Relaxed structures: Sn2SiGe3

One point defect at a time was put into Sn2SiGe3: Sn-on-Si antisite; Ge vacancy (next to 1 Ge and 3 Sn); O interstitial. The perfect cell has 24 atoms. Its lattice was held, and the atoms relaxed.

A neutral Sn-on-Si antisite in Sn2SiGe3 (P3m1), 24-atom cell, relaxed in PBEsol (VASP):
{"group": "P3m1", "cell": {"a": 8.392, "c": 10.268}, "sites": [["Ge", "1b", "1/3", "2/3", 0.02], ["Ge", "1c", "2/3", "1/3", 0.0711], ["Ge", "1c", "2/3", "1/3", 0.3074], ["Ge", "3d", 0.165, 0.3301, 0.3175], ["Ge", "3d", 0.1651, 0.3303, 0.0793], ["Ge", "3d", 0.3336, 0.1668, 0.0023], ["Si", "3d", 0.3331, 0.1666, 0.7686], ["Sn", "1a", 0, 0, 0.4125], ["Sn", "1a", 0, 0, 0.6841], ["Sn", "1b", "1/3", "2/3", 0.7682], ["Sn", "3d", 0.5016, 0.0033, 0.4027], ["Sn", "3d", 0.5084, 0.0168, 0.6751]]}

A neutral Ge vacancy (next to 1 Ge and 3 Sn) in Sn2SiGe3 (P3m1), 24-atom cell, relaxed in PBEsol (VASP):
{"group": "P3m1", "cell": {"a": 8.392, "c": 10.268}, "sites": [["Ge", "1a", 0, 0, 0.9971], ["Ge", "1b", "1/3", "2/3", 0.1052], ["Ge", "3d", 0.0037, 0.5019, 0.0098], ["Ge", "3d", 0.3255, 0.1628, 0.3188], ["Ge", "3d", 0.3338, 0.1669, 0.078], ["Si", "1a", 0, 0, 0.7594], ["Si", "3d", 0.005, 0.5025, 0.7723], ["Sn", "1c", "2/3", "1/3", 0.4043], ["Sn", "1c", "2/3", "1/3", 0.6873], ["Sn", "3d", 0.1687, 0.3374, 0.6738], ["Sn", "3d", 0.1899, 0.3798, 0.3911]]}

A neutral O interstitial in Sn2SiGe3 (P3m1), 24-atom cell, relaxed in PBEsol (VASP):
25
Lattice="8.3917 0 0 -4.1959 7.2674 0 0 0 10.2683" pbc="T T T"
Ge 6.306 3.557 0.014
Ge -0.014 7.23 0.047
Ge 2.055 3.595 0.063
Ge 6.335 1.13 0.715
Ge 2.083 1.159 0.777
Ge -0.026 4.8 0.798
Ge 4.187 4.778 0.759
Ge 2.073 1.143 3.224
Ge 6.361 1.085 3.152
Ge 0.002 4.799 3.243
Ge 4.214 4.765 3.226
Sn 4.26 2.293 4.039
Sn -0.002 2.37 4.18
Sn -2.095 5.992 4.181
Sn 2.112 5.972 4.208
Sn 4.701 2.215 6.806
Sn 0.312 2.291 6.986
Sn -2.194 5.891 6.985
Sn 1.859 6.223 7.019
O 3.609 3.821 7.373
Si 3.931 0.071 7.933
Si -1.762 3.506 7.896
Si 4.133 7.16 7.853
Si 2.086 3.865 7.955
Ge 4.214 7.189 10.248
